Relaxed structures: Ta3NbO10

Hydrostatic pressure was applied to Ta3NbO10. The atoms and the lattice relaxed at each pressure.

Ta3NbO10 (Amm2), at 1.5 GPa, relaxed in PBEsol:
{"group": "Amm2", "cell": {"a": 7.102, "b": 7.093, "c": 9.398}, "sites": [["Nb", "2b", 0.5, 0, 0.7017], ["O", "2a", 0, 0, 0], ["O", "2b", 0.5, 0, 0.5001], ["O", "4c", 0.221, 0, 0.6924], ["O", "4c", 0.2788, 0, 0.1933], ["O", "4d", 0, 0.2213, 0.3072], ["O", "4e", 0.5, 0.2203, 0.8072], ["Ta", "2a", 0, 0, 0.2013], ["Ta", "2a", 0, 0, 0.7981], ["Ta", "2b", 0.5, 0, 0.2987]]}

Ta3NbO10 (Amm2), at 3 GPa, relaxed in PBEsol:
{"group": "Amm2", "cell": {"a": 7.062, "b": 7.054, "c": 9.327}, "sites": [["Nb", "2b", 0.5, 0, 0.7026], ["O", "2a", 0, 0, 0], ["O", "2b", 0.5, 0, 0.5002], ["O", "4c", 0.2203, 0, 0.6891], ["O", "4c", 0.2796, 0, 0.1901], ["O", "4d", 0, 0.2205, 0.3104], ["O", "4e", 0.5, 0.2196, 0.8104], ["Ta", "2a", 0, 0, 0.2022], ["Ta", "2a", 0, 0, 0.7971], ["Ta", "2b", 0.5, 0, 0.2979]]}

Ta3NbO10 (Amm2), at 4.5 GPa, relaxed in PBEsol:
{"group": "Amm2", "cell": {"a": 7.024, "b": 7.016, "c": 9.259}, "sites": [["Nb", "2b", 0.5, 0, 0.7036], ["O", "2a", 0, 0, 0.9999], ["O", "2b", 0.5, 0, 0.5003], ["O", "4c", 0.2197, 0, 0.686], ["O", "4c", 0.2803, 0, 0.1871], ["O", "4d", 0, 0.2198, 0.3134], ["O", "4e", 0.5, 0.2189, 0.8135], ["Ta", "2a", 0, 0, 0.203], ["Ta", "2a", 0, 0, 0.7962], ["Ta", "2b", 0.5, 0, 0.2971]]}
